Relaxed structures: Pt

One point defect at a time was put into pure Pt: Pt vacancy; O interstitial. The perfect cell has 27 atoms. Its lattice was held, and the atoms relaxed.

A neutral O interstitial in Pt (Fm-3m), 27-atom cell, relaxed in r2SCAN (VASP):
{"group": "F-43m", "cell": {"a": 11.828}, "sites": [["O", "4a", 0, 0, 0], ["Pt", "4c", 0.25, 0.25, 0.25], ["Pt", "16e", 0.0828, 0.0828, 0.5828], ["Pt", "16e", 0.0953, 0.0953, 0.9047], ["Pt", "24g", 0.0837, 0.25, 0.75], ["Pt", "48h", 0.0832, 0.0832, 0.2498]]}
